Relaxed structures: LaPd2Ge2

Films of LaPd2Ge2 with (100) faces were cut to different thicknesses. Each has the bulk's composition, and bare surfaces. Indices refer to the conventional cell of the ordered crystal (I4/mmm). The in-plane lattice was held at the bulk's, and all atoms relaxed.

The (100) surface of LaPd2Ge2 (I4/mmm), 4.3 Å film, relaxed in PBEsol (Quantum ESPRESSO):
10
Lattice="4.3363 0 0 0 10.0894 0 0 0 15.1671" pbc="T T F"
Ge 2.168 1.304 6.266
Ge 2.168 8.785 6.266
Pd 0 2.401 6.726
Pd 0 7.689 6.726
La 2.168 5.045 6.893
La 0 0 8.274
Pd 2.168 2.644 8.441
Pd 2.168 7.445 8.441
Ge 0 3.741 8.901
Ge 0 6.349 8.901

The (100) surface of LaPd2Ge2 (I4/mmm), 6.5 Å film, relaxed in PBEsol (Quantum ESPRESSO):
15
Lattice="4.3363 0 0 0 10.0894 0 0 0 17.3341" pbc="T T F"
Ge 2.168 1.314 6.369
Ge 2.168 8.775 6.369
La 2.168 5.045 6.625
Pd 0 2.409 6.697
Pd 0 7.681 6.697
La 0 0 8.667
Pd 2.168 2.497 8.667
Ge 0 3.82 8.667
Ge 0 6.269 8.667
Pd 2.168 7.592 8.667
Pd 0 2.409 10.637
Pd 0 7.681 10.637
La 2.168 5.045 10.709
Ge 2.168 1.314 10.965
Ge 2.168 8.775 10.965

The (100) surface of LaPd2Ge2 (I4/mmm), 8.7 Å film, relaxed in PBEsol (Quantum ESPRESSO):
20
Lattice="4.3363 0 0 0 10.0894 0 0 0 19.5012" pbc="T T F"
Ge 2.168 1.357 6.33
Ge 2.168 8.733 6.33
Pd 0 2.462 6.704
La 2.168 5.045 6.706
Pd 0 7.628 6.704
La 0 0 8.519
Pd 2.168 2.527 8.586
Pd 2.168 7.563 8.586
Ge 0 3.808 8.77
Ge 0 6.281 8.77
Ge 2.168 1.236 10.731
Ge 2.168 8.853 10.731
Pd 0 2.518 10.915
Pd 0 7.571 10.915
La 2.168 5.045 10.982
La 0 0 12.795
Pd 2.168 2.583 12.797
Pd 2.168 7.506 12.797
Ge 0 3.688 13.171
Ge 0 6.402 13.171
